Relaxed structures: CoTiF6

The Co and Ti atoms of CoTiF6 were arranged in different patterns on the sites that they share. All patterns used one cell of 16 atoms with 4 of these sites, and the atoms and the lattice relaxed.

CoTiF6 (Fm-3m), spin-polarized, not the ground state, relaxed in PBEsol:
{"group": "Fm-3m", "cell": {"a": 7.713}, "sites": [["Co", "4a", 0, 0, 0], ["F", "24e", 0, 0, 0.2571], ["Ti", "4b", 0, 0, 0.5]]}

CoTiF6 (P4/mmm), P4/mmm order with 67% unlike pairs, spin-polarized, relaxed in PBEsol:
{"group": "P4/mmm", "cell": {"a": 5.498, "c": 3.832}, "sites": [["Co", "1a", 0, 0, 0], ["F", "1b", 0, 0, 0.5], ["F", "1d", 0.5, 0.5, 0.5], ["F", "4j", 0.262, 0.262, 0], ["Ti", "1c", 0.5, 0.5, 0]]}

CoTiF6 (P4/mmm), P4/mmm order with 67% unlike pairs, spin-polarized, relaxed in r2SCAN:
{"group": "P4/mmm", "cell": {"a": 5.511, "c": 3.837}, "sites": [["Co", "1a", 0, 0, 0], ["F", "1b", 0, 0, 0.5], ["F", "1d", 0.5, 0.5, 0.5], ["F", "4j", 0.2624, 0.2624, 0], ["Ti", "1c", 0.5, 0.5, 0]]}
